Relaxed structures: LaAsTe

The amount of Se in LaAsTe was varied, by putting it in place of one As atom in cells of 24 and 12 atoms. In each cell the atoms and the lattice relaxed.

LaAsTe (Pnma), relaxed in SCAN (VASP):
{"group": "Pnma", "cell": {"a": 7.889, "b": 4.196, "c": 10.399}, "sites": [["As", "4c", 0.0883, 0.25, 0.9614], ["La", "4c", 0.2232, 0.25, 0.6547], ["Te", "4c", 0.094, 0.25, 0.3487]]}

LaAsTe (Pnma), relaxed in vdW-DF-cx (SIESTA):
{"group": "Pnma", "cell": {"a": 7.83, "b": 4.198, "c": 10.3}, "sites": [["As", "4c", 0.0926, 0.25, 0.9607], ["La", "4c", 0.2238, 0.25, 0.6564], ["Te", "4c", 0.0918, 0.25, 0.3497]]}

Se substituting for As in LaAsTe (Pnma), 12.5% Se, relaxed in PBEsol (VASP):
24
Lattice="0 -8.3573 0 7.7728 -4.1787 0.0027 0.0036 4.1787 10.2074" pbc="T T T"
Se 7.192 -5.223 0.333
As 7.096 -9.402 0.398
Te 4.586 -7.322 1.554
Te 4.586 -3.125 1.554
La 2.169 -1.045 1.579
La 2.161 -5.223 1.657
La 6.034 -9.402 3.529
La 6.018 -5.223 3.51
Te 0.696 -3.114 3.548
Te 0.696 1.024 3.548
As 3.22 -5.223 4.735
As 3.203 -1.045 4.719
As 4.579 -7.316 5.512
As 4.579 -3.131 5.512
Te 7.031 -5.223 6.65
Te 7.034 -9.402 6.667
La 1.723 -3.138 6.655
La 1.723 1.049 6.655
La 5.62 -7.298 8.643
La 5.62 -3.149 8.643
Te 3.156 -5.223 8.654
Te 3.097 -1.045 8.687
As 0.75 -3.004 9.789
As 0.75 0.915 9.789

Se substituting for As in LaAsTe (Pnma), 12.5% Se, relaxed in vdW-DF-cx (SIESTA):
24
Lattice="0 -8.4792 0 7.8355 -4.2396 -0.0026 -0.0033 4.2396 10.2474" pbc="T T T"
As 7.138 -9.539 0.403
Se 7.225 -5.299 0.351
Te 4.598 -7.433 1.556
Te 4.598 -3.166 1.556
La 2.174 -1.06 1.584
La 2.176 -5.299 1.66
La 6.078 -9.539 3.533
La 6.064 -5.299 3.495
Te 0.686 -3.162 3.564
Te 0.686 1.042 3.564
As 3.228 -5.299 4.743
As 3.207 -1.06 4.727
As 4.628 -7.42 5.532
As 4.628 -3.179 5.532
Te 7.109 -9.539 6.691
Te 7.102 -5.299 6.661
La 1.738 -3.182 6.695
La 1.738 1.062 6.695
La 5.666 -7.401 8.67
Te 3.194 -5.299 8.689
La 5.666 -3.197 8.67
Te 3.173 -1.06 8.708
As 0.744 -3.032 9.83
As 0.744 0.912 9.83

Se substituting for As in LaAsTe (Pnma), 25% Se, relaxed in PBEsol (VASP):
12
Lattice="0 -4.2522 0 -7.7445 0 0.0021 0.0028 0 -10.1342" pbc="T T T"
Se -0.542 -1.063 -9.826
Te -3.207 -3.189 -8.563
La -5.579 -1.063 -8.549
La -1.737 -1.063 -6.658
Te -7.039 -3.189 -6.605
As -4.56 -1.063 -5.44
As -3.164 -3.189 -4.666
La -6.035 -3.189 -3.489
Te -0.762 -1.063 -3.533
La -2.161 -3.189 -1.531
Te -4.577 -1.063 -1.539
As -7.087 -3.189 -0.394

Se substituting for As in LaAsTe (Pnma), 25% Se, relaxed in SCAN (VASP):
12
Lattice="0 -4.3117 0 -7.8873 0 0.016 0.021 0 -10.2877" pbc="T T T"
Se -0.501 -1.078 -9.985
Te -3.256 -3.234 -8.687
La -5.67 -1.078 -8.677
Te -7.168 -3.234 -6.696
La -1.771 -1.078 -6.735
As -4.616 -1.078 -5.512
As -3.245 -3.234 -4.734
Te -0.755 -1.078 -3.58
La -6.128 -3.234 -3.53
La -2.191 -3.234 -1.56
Te -4.632 -1.078 -1.554
As -7.265 -3.234 -0.379

Se substituting for As in LaAsTe (Pnma), 25% Se, relaxed in vdW-DF-cx (SIESTA):
12
Lattice="0 -4.3111 0 -7.804 0 -0.0015 -0.0019 0 -10.1768" pbc="T T T"
Se -0.575 -1.078 -9.845
Te -3.25 -3.233 -8.61
La -5.626 -1.078 -8.577
La -1.753 -1.078 -6.703
Te -7.116 -3.233 -6.639
As -4.607 -1.078 -5.47
As -3.178 -3.233 -4.686
La -6.078 -3.233 -3.503
Te -0.746 -1.078 -3.547
La -2.174 -3.233 -1.545
Te -4.6 -1.078 -1.543
As -7.13 -3.233 -0.403
